Relaxed structures: ZrTi2GeO8

One point defect at a time was put into ZrTi2GeO8: Ti vacancy (site 1 of 2); Ti-on-Ge antisite. The perfect cell has 48 atoms. Its lattice was held, and the atoms relaxed.

ZrTi2GeO8 (Cmm2), relaxed in r2SCAN:
{"group": "Cmm2", "cell": {"a": 6.487, "b": 6.575, "c": 6.045}, "sites": [["Ge", "2a", 0, 0, 0.7454], ["O", "4d", 0.1996, 0.5, 0.2659], ["O", "4d", 0.206, 0.5, 0.7353], ["O", "4e", 0, 0.1828, 0.9901], ["O", "4e", 0, 0.1928, 0.5052], ["Ti", "2a", 0, 0, 0.259], ["Ti", "2b", 0, 0.5, 0.5032], ["Zr", "2b", 0, 0.5, 0.9993]]}

A neutral Ti vacancy (site 1 of 2) in ZrTi2GeO8 (Cmm2), 48-atom cell, spin-polarized, relaxed in r2SCAN:
{"group": "Fmm2", "cell": {"a": 12.975, "b": 13.15, "c": 12.09}, "sites": [["Ge", "8c", 0, 0.2484, 0.8777], ["Ge", "8d", 0.2414, 0, 0.8754], ["O", "8c", 0, 0.1497, 0.9939], ["O", "8c", 0, 0.1543, 0.2677], ["O", "8c", 0, 0.1595, 0.753], ["O", "8c", 0, 0.1619, 0.4985], ["O", "8d", 0.0978, 0, 0.1187], ["O", "8d", 0.1009, 0, 0.8797], ["O", "8d", 0.1111, 0, 0.6267], ["O", "8d", 0.116, 0, 0.3785], ["O", "16e", 0.1475, 0.2477, 0.8827], ["O", "16e", 0.1504, 0.2475, 0.1173], ["O", "16e", 0.248, 0.0972, 0.9953], ["O", "16e", 0.2495, 0.0925, 0.2554], ["Ti", "4a", 0, 0, 0.0012], ["Ti", "8b", 0.25, 0.25, 0.4987], ["Ti", "8c", 0, 0.2403, 0.6154], ["Ti", "8d", 0.2487, 0, 0.6178], ["Zr", "4a", 0, 0, 0.2561], ["Zr", "4a", 0, 0, 0.7378], ["Zr", "8b", 0.25, 0.25, 0.2501]]}

A neutral Ti vacancy (site 1 of 2) in ZrTi2GeO8 (Cmm2), 48-atom cell, spin-polarized, relaxed in PBEsol:
{"group": "Fmm2", "cell": {"a": 12.977, "b": 13.138, "c": 12.058}, "sites": [["Ge", "8c", 0, 0.2483, 0.8765], ["Ge", "8d", 0.2414, 0, 0.8771], ["O", "8c", 0, 0.1497, 0.9954], ["O", "8c", 0, 0.1573, 0.2607], ["O", "8c", 0, 0.1583, 0.7524], ["O", "8c", 0, 0.1616, 0.4968], ["O", "8d", 0.098, 0, 0.1219], ["O", "8d", 0.1006, 0, 0.8809], ["O", "8d", 0.1106, 0, 0.6262], ["O", "8d", 0.1187, 0, 0.3733], ["O", "16e", 0.148, 0.2478, 0.8818], ["O", "16e", 0.1504, 0.2494, 0.1164], ["O", "16e", 0.2472, 0.098, 0.997], ["O", "16e", 0.2491, 0.0929, 0.7548], ["Ti", "4a", 0, 0, 0.0072], ["Ti", "8b", 0.25, 0.25, 0.4981], ["Ti", "8c", 0, 0.2406, 0.6159], ["Ti", "8d", 0.2474, 0, 0.6201], ["Zr", "4a", 0, 0, 0.2658], ["Zr", "4a", 0, 0, 0.7395], ["Zr", "8b", 0.25, 0.25, 0.2491]]}

A neutral Ti-on-Ge antisite in ZrTi2GeO8 (Cmm2), 48-atom cell, relaxed in r2SCAN:
{"group": "Fmm2", "cell": {"a": 12.975, "b": 13.15, "c": 12.09}, "sites": [["Ge", "4a", 0, 0, 0.6273], ["Ge", "8b", 0.25, 0.25, 0.1271], ["O", "8c", 0, 0.0911, 0.5057], ["O", "8c", 0, 0.0933, 0.9993], ["O", "8c", 0, 0.0963, 0.2511], ["O", "8c", 0, 0.0964, 0.7455], ["O", "8d", 0.1456, 0, 0.6325], ["O", "8d", 0.1494, 0, 0.868], ["O", "8d", 0.1506, 0, 0.3661], ["O", "8d", 0.1511, 0, 0.1323], ["O", "16e", 0.1, 0.2494, 0.8666], ["O", "16e", 0.1028, 0.2491, 0.1319], ["O", "16e", 0.2492, 0.1586, 0.5048], ["O", "16e", 0.2495, 0.1536, 0.7471], ["Ti", "4a", 0, 0, 0.1325], ["Ti", "4a", 0, 0, 0.3682], ["Ti", "4a", 0, 0, 0.881], ["Ti", "8b", 0.25, 0.25, 0.3702], ["Ti", "8c", 0, 0.2401, 0.7486], ["Ti", "8d", 0.2477, 0, 0.7485], ["Zr", "8c", 0, 0.2466, 0.4999], ["Zr", "8d", 0.2475, 0, 0.5001]]}

A neutral Ti-on-Ge antisite in ZrTi2GeO8 (Cmm2), 48-atom cell, relaxed in PBEsol:
{"group": "Fmm2", "cell": {"a": 12.977, "b": 13.138, "c": 12.058}, "sites": [["Ge", "4a", 0, 0, 0.6273], ["Ge", "8b", 0.25, 0.25, 0.1273], ["O", "8c", 0, 0.0914, 0.505], ["O", "8c", 0, 0.0934, 0.9996], ["O", "8c", 0, 0.0962, 0.251], ["O", "8c", 0, 0.0964, 0.7462], ["O", "8d", 0.1463, 0, 0.6323], ["O", "8d", 0.1493, 0, 0.8678], ["O", "8d", 0.1506, 0, 0.3661], ["O", "8d", 0.151, 0, 0.1322], ["O", "16e", 0.0999, 0.2495, 0.8665], ["O", "16e", 0.1023, 0.2492, 0.1318], ["O", "16e", 0.2495, 0.1583, 0.5042], ["O", "16e", 0.2497, 0.1532, 0.7478], ["Ti", "4a", 0, 0, 0.1324], ["Ti", "4a", 0, 0, 0.3679], ["Ti", "4a", 0, 0, 0.8817], ["Ti", "8b", 0.25, 0.25, 0.3705], ["Ti", "8c", 0, 0.24, 0.7488], ["Ti", "8d", 0.2479, 0, 0.7485], ["Zr", "8c", 0, 0.2465, 0.4995], ["Zr", "8d", 0.2478, 0, 0.4997]]}
